Relaxed structures: HfTa2Nb2C5

Biaxial strain was applied to HfTa2Nb2C5 in the (0001) plane. Positive strain is tensile. Indices refer to the conventional cell of the ordered crystal (R-3m). The atoms and the rest of the lattice relaxed, so that the only stress is the imposed one.

HfTa2Nb2C5 (R-3m), -1.5% biaxial strain in the (0001) plane, relaxed in PBE (Quantum ESPRESSO):
{"group": "R-3m", "cell": {"a": 3.143, "c": 39.438}, "sites": [["C", "3b", 0, 0, 0.5], ["C", "6c", 0, 0, 0.1013], ["C", "6c", 0, 0, 0.2984], ["Hf", "3a", 0, 0, 0], ["Nb", "6c", 0, 0, 0.4015], ["Ta", "6c", 0, 0, 0.2001]]}

HfTa2Nb2C5 (R-3m), -3% biaxial strain in the (0001) plane, relaxed in PBE (Quantum ESPRESSO):
{"group": "R-3m", "cell": {"a": 3.095, "c": 39.869}, "sites": [["C", "3b", 0, 0, 0.5], ["C", "6c", 0, 0, 0.1012], ["C", "6c", 0, 0, 0.2984], ["Hf", "3a", 0, 0, 0], ["Nb", "6c", 0, 0, 0.4013], ["Ta", "6c", 0, 0, 0.1999]]}

HfTa2Nb2C5 (R-3m), -4.5% biaxial strain in the (0001) plane, relaxed in PBE (Quantum ESPRESSO):
{"group": "R-3m", "cell": {"a": 3.047, "c": 40.321}, "sites": [["C", "3b", 0, 0, 0.5], ["C", "6c", 0, 0, 0.1011], ["C", "6c", 0, 0, 0.2984], ["Hf", "3a", 0, 0, 0], ["Nb", "6c", 0, 0, 0.4011], ["Ta", "6c", 0, 0, 0.1998]]}

HfTa2Nb2C5 (R-3m), -4.5% biaxial strain in the (0001) plane, other dimensions held, relaxed in PBE (Quantum ESPRESSO):
{"group": "R-3m", "cell": {"a": 3.047, "c": 39.043}, "sites": [["C", "3b", 0, 0, 0.5], ["C", "6c", 0, 0, 0.101], ["C", "6c", 0, 0, 0.2984], ["Hf", "3a", 0, 0, 0], ["Nb", "6c", 0, 0, 0.4012], ["Ta", "6c", 0, 0, 0.1999]]}
